Relaxed structures: TiIrSi2

In TiIrSi2, every Ti atom was replaced by Zr, Hf or Ta. Each began in the structure of TiIrSi2, and the atoms and the lattice relaxed within its symmetry.

ZrIrSi2 (Pmn21), held on the lattice of TiIrSi2, relaxed in PBE (VASP):
{"group": "Pmn2_1", "cell": {"a": 3.945, "b": 5.725, "c": 5.055}, "sites": [["Ir", "2a", 0, 0.6004, 0.1392], ["Si", "2a", 0, 0.2387, 0.8585], ["Si", "2a", 0, 0.6536, 0.6407], ["Zr", "2a", 0, 0.0856, 0.3615]]}
